Monoclinic Cd3Hg3Se2Te2S2 from first principles

This crystal was derived from Cd3Hg3Se2Te4 (Cm; itself made from CdTe by substitution) by replacing 50% of the Te by S in an ordered pattern.

How was it computed?
Our DFT code relaxed the cell in r2SCAN, with our DFT code's soft PAW datasets, plane waves to 500 eV, Gaussian smearing of 0.02 eV. That geometry also served for the hybrid HSE06 (VASP). A copy was also relaxed with PBEsol (our DFT code).

Computing times, on virtual CPUs of a shared AMD EPYC server
Method | k-points | One run
r2SCAN (our DFT code) | 5×5×2 | 2.1 min on 1 CPU
PBEsol (our DFT code) | 5×5×2 | 89 s on 1 CPU
r2SCAN+rVV10 (our DFT code) | 5×5×2 | 67 s on 1 CPU
MS1 (VASP) | 5×5×2 | not given
HSE06 (VASP) | 3×3×1 | not given
HSE12 (VASP) | 3×3×1 | not given
One run is the wall time to compute the 12-atom cell from scratch, at fixed geometry with those k-points, plus any analysis of its bands, orbitals and charges, which differs between methods.

Spin-orbit coupling is left out of the properties listed below, though the crystal holds Hg and Te. The formation energy's elemental references include the S8 molecule.

Where are the atoms?
Monoclinic, Cm (No. 8), with a = 16.224 Å, b = 4.405 Å, c = 10.423 Å, β = 105.7°
Se 2a (0.6457, 0, 0.6815), 2a (0.5914, 0, 0.0719)
Cd 2a (0.1032, 0, 0.2205), 2a (0.0519, 0, 0.6027), 2a (0.7116, 0, 0.9446)
Te 2a (0.3218, 0, 0.0083), 2a (0.2668, 0, 0.4079)
S 2a (0.9904, 0, 0.3505), 2a (0.9366, 0, 0.7318)
Hg 2a (0.4477, 0, 0.8670), 2a (0.4016, 0, 0.2842), 2a (0.7812, 0, 0.5792)

What does the calculation predict?
Property | Method and value
Band gap (eV) | r2SCAN gives 0.18, HSE06 gives 0.64, PBEsol gives 0.00
Formation energy (eV/atom) | r2SCAN gives −0.450, PBEsol gives −0.336
Volume per atom (Å³) | r2SCAN gives 29.88, PBEsol gives 29.07
Bulk modulus (GPa) | PBEsol gives 49

The r2SCAN gap is so narrow that the bands may be crossed or inverted. The hybrid HSE12 in the program VASP disagrees on the band gap, giving 0.93 eV.

What is known of its stability?
At 0 K, r2SCAN finds no imaginary vibration at the zone centre. Its r2SCAN energy of mixing from Cd3Hg3Se2Te4 and Cd3Hg3Se2S4 in the Cm structure is +12 meV/atom.